Relaxed structures: NiGe

In NiGe, every Ni atom was replaced by Ti or Ru. Each began in the structure of NiGe, and the atoms and the lattice relaxed within its symmetry.

NiGe (Pnma), relaxed in rVV10 (VASP):
{"group": "Pnma", "cell": {"a": 5.435, "b": 3.515, "c": 5.915}, "sites": [["Ge", "4c", 0.1925, 0.25, 0.4128], ["Ni", "4c", 0.0047, 0.25, 0.8076]]}

NiGe (Pnma), relaxed in OFR2 (VASP):
{"group": "Pnma", "cell": {"a": 5.306, "b": 3.436, "c": 5.773}, "sites": [["Ge", "4c", 0.1907, 0.25, 0.4132], ["Ni", "4c", 0.0056, 0.25, 0.808]]}

NiGe (Pnma), relaxed in HISS (our DFT code):
{"group": "Pnma", "cell": {"a": 5.445, "b": 3.292, "c": 5.773}, "sites": [["Ge", "4c", 0.1911, 0.25, 0.419], ["Ni", "4c", 0.0042, 0.25, 0.8096]]}

NiGe (Pnma), relaxed in rev-vdW-DF2 (CP2K):
{"group": "Pnma", "cell": {"a": 5.417, "b": 3.507, "c": 5.857}, "sites": [["Ge", "4c", 0.1933, 0.25, 0.4104], ["Ni", "4c", 0.0045, 0.25, 0.8096]]}

TiGe (Cmcm), relaxed in r2SCAN (our DFT code):
{"group": "Cmcm", "cell": {"a": 3.605, "b": 6.241, "c": 6.369}, "sites": [["Ge", "4c", 0, 0.1666, 0.75], ["Ti", "4b", 0, 0.5, 0]]}

TiGe (Cmcm), relaxed in PBEsol (our DFT code):
{"group": "Cmcm", "cell": {"a": 3.539, "b": 6.112, "c": 6.424}, "sites": [["Ge", "4c", 0, 0.1663, 0.75], ["Ti", "4b", 0, 0.5, 0]]}

TiGe (Cmcm), relaxed in r2SCAN+rVV10 (our DFT code):
{"group": "Cmcm", "cell": {"a": 3.59, "b": 6.214, "c": 6.365}, "sites": [["Ge", "4c", 0, 0.1666, 0.75], ["Ti", "4b", 0, 0.5, 0]]}

TiGe (Cmcm), relaxed in OFR2 (VASP):
{"group": "Cmcm", "cell": {"a": 3.583, "b": 6.204, "c": 6.338}, "sites": [["Ge", "4c", 0, 0.1666, 0.75], ["Ti", "4b", 0, 0.5, 0]]}

TiGe (started in Cmcm), relaxed in HSE06 (our DFT code):
{"group": "P6_3/mmc", "cell": {"a": 3.585, "c": 6.362}, "sites": [["Ge", "2d", "1/3", "2/3", 0.75], ["Ti", "2a", 0, 0, 0]]}

RuGe (Pnma), relaxed in rVV10 (VASP):
{"group": "Pnma", "cell": {"a": 6.031, "b": 3.121, "c": 6.579}, "sites": [["Ge", "4c", 0.1919, 0.25, 0.4445], ["Ru", "4c", 0.0074, 0.25, 0.8024]]}

RuGe (Pnma), relaxed in r2SCAN+rVV10 (our DFT code):
{"group": "Pnma", "cell": {"a": 5.923, "b": 3.056, "c": 6.438}, "sites": [["Ge", "4c", 0.1899, 0.25, 0.4444], ["Ru", "4c", 0.0089, 0.25, 0.8036]]}

RuGe (Pnma), relaxed in OFR2 (VASP):
{"group": "Pnma", "cell": {"a": 5.931, "b": 3.059, "c": 6.436}, "sites": [["Ge", "4c", 0.1906, 0.25, 0.4442], ["Ru", "4c", 0.0088, 0.25, 0.8036]]}

RuGe (Pnma), relaxed in HSE06 (our DFT code):
{"group": "Pnma", "cell": {"a": 5.958, "b": 3.027, "c": 6.416}, "sites": [["Ge", "4c", 0.1912, 0.25, 0.4451], ["Ru", "4c", 0.0112, 0.25, 0.8028]]}

RuGe (Pnma), relaxed in HISS (our DFT code):
{"group": "Pnma", "cell": {"a": 5.91, "b": 3.03, "c": 6.388}, "sites": [["Ge", "4c", 0.1907, 0.25, 0.4444], ["Ru", "4c", 0.0121, 0.25, 0.8008]]}

RuGe (Pnma), relaxed in rev-vdW-DF2 (CP2K):
{"group": "Pnma", "cell": {"a": 6.018, "b": 3.098, "c": 6.507}, "sites": [["Ge", "4c", 0.1932, 0.25, 0.4436], ["Ru", "4c", 0.0072, 0.25, 0.8032]]}

RuGe (Pnma), held on the lattice of NiGe, relaxed in r2SCAN (our DFT code):
{"group": "Pnma", "cell": {"a": 5.321, "b": 3.44, "c": 5.809}, "sites": [["Ge", "4c", 0.1708, 0.25, 0.4165], ["Ru", "4c", 0.0188, 0.25, 0.8137]]}

RuGe (Pnma), held on the lattice of NiGe, relaxed in PBEsol (our DFT code):
{"group": "Pnma", "cell": {"a": 5.316, "b": 3.44, "c": 5.734}, "sites": [["Ge", "4c", 0.1686, 0.25, 0.4142], ["Ru", "4c", 0.0219, 0.25, 0.8172]]}

RuGe (Pnma), held on the lattice of NiGe, relaxed in r2SCAN+rVV10 (our DFT code):
{"group": "Pnma", "cell": {"a": 5.309, "b": 3.429, "c": 5.779}, "sites": [["Ge", "4c", 0.1698, 0.25, 0.4162], ["Ru", "4c", 0.0196, 0.25, 0.8146]]}

RuGe (Pnma), held on the lattice of NiGe, relaxed in OFR2 (VASP):
{"group": "Pnma", "cell": {"a": 5.306, "b": 3.436, "c": 5.773}, "sites": [["Ge", "4c", 0.1702, 0.25, 0.4155], ["Ru", "4c", 0.0198, 0.25, 0.8151]]}

RuGe (Pnma), held on the lattice of NiGe, relaxed in HSE06 (our DFT code):
{"group": "Pnma", "cell": {"a": 5.406, "b": 3.388, "c": 5.751}, "sites": [["Ge", "4c", 0.1762, 0.25, 0.4188], ["Ru", "4c", 0.0182, 0.25, 0.8103]]}
